Relaxed structures: ScGe2SbTe5

One point defect at a time was put into ScGe2SbTe5: Ge vacancy (site 2 of 2); Sb-on-Ge antisite (site 2 of 2); Te vacancy (next to 3 Sb). The perfect cell has 36 atoms. Its lattice was held, and the atoms relaxed.

A neutral Sb-on-Ge antisite (site 2 of 2) in ScGe2SbTe5 (P3m1), 36-atom cell, relaxed in rev-vdW-DF2 (VASP):
{"group": "P3m1", "cell": {"a": 8.429, "c": 17.062}, "sites": [["Ge", "1b", "1/3", "2/3", 0.8875], ["Ge", "3d", 0.3342, 0.1671, 0.8944], ["Ge", "3d", 0.5014, 0.0027, 0.1019], ["Sb", "1a", 0, 0, 0.0978], ["Sb", "1c", "2/3", "1/3", 0.6726], ["Sb", "3d", 0.1662, 0.3325, 0.6729], ["Sc", "1c", "2/3", "1/3", 0.3229], ["Sc", "3d", 0.1676, 0.3351, 0.3204], ["Te", "1a", 0, 0, 0.4102], ["Te", "1a", 0, 0, 0.8037], ["Te", "1b", "1/3", "2/3", 0.216], ["Te", "1b", "1/3", "2/3", 0.5748], ["Te", "1c", "2/3", "1/3", 0.0079], ["Te", "3d", 0.0009, 0.5005, 0.4127], ["Te", "3d", 0.1722, 0.3444, 0.0054], ["Te", "3d", 0.3312, 0.1656, 0.5741], ["Te", "3d", 0.3377, 0.1688, 0.2179], ["Te", "3d", 0.5015, 0.003, 0.8024]]}
